Bi2VAsO8 (I-4)

The starting structure is that of BiVO4 (I4_1/a), with half of the V replaced by As in one ordered arrangement.

Structure relaxed by PBE in the program GPAW. Also run on that structure: the hybrid r2SCAN0 (VASP). Relaxed separately: the machine-learned potential PET-OMat-S.

Computing times, on virtual CPUs of a shared server
Method | k-points | One run
PBE (GPAW) | 5×5×5 | 3.8 min on 8 CPUs
r2SCAN0 (VASP) | 3×3×3 | not given
PET-OMat-S | n/a | under 1 s on 1 CPU
One run is the wall time to compute the 12-atom cell from scratch, at fixed geometry with those k-points, plus any analysis of its bands, orbitals and charges, which differs between methods.

The r2SCAN0 k-mesh misses a band edge, which was reached by a step of 0.25 eV along the PBE bands. Spin-orbit coupling is left out of the properties listed below, though the crystal holds Bi. In PBE, the valence edge lies off the points of symmetry and was only roughly located, which at times puts the hole mass 10% or more off.

The crystal is tetragonal (I-4). Its primitive cell in extended XYZ format, in Å:
12
Lattice="-1.9206 -3.1049 3.6515 -1.9209 -3.1054 -3.6509 3.1013 -6.2116 0.0003" pbc="T T T"
O 1.155 -7.62 -0.408
O -0.963 -5.409 3.245
O -1.352 -6.038 0.407
O -0.349 -10.051 0.409
O 1.164 -5.491 1.456
O -0.928 -3.239 1.429
O -0.329 -7.905 2.196
O -1.358 -3.933 -1.429
V 1.18 -9.317 0.001
As -0.37 -6.211 1.826
Bi 0 0 0
Bi -0.37 -6.211 -1.825

V has 4 O at 1.74 Å; Bi has 8 O at 2.44 to 2.53 Å; As has 4 O at 1.73 Å.

Property | Method and value
Band gap (eV) | PBE gives 2.36, r2SCAN0 gives 4.59
Formation energy (eV/atom) | PBE gives −1.577
Volume per atom (Å³) | PBE gives 13.12, PET-OMat-S gives 13.12
Bulk modulus (GPa) | PET-OMat-S gives 129
Harmonic-mean electron mass (m_e) | PBE gives 2.306
Harmonic-mean hole mass (m_e) | PBE gives 1.19

In PBE the gap is nearly direct; the valence edge is mainly O p; the conduction edge is mainly V d.

At 0 K, PET-OMat-S finds no imaginary vibration in a supercell of 48 atoms.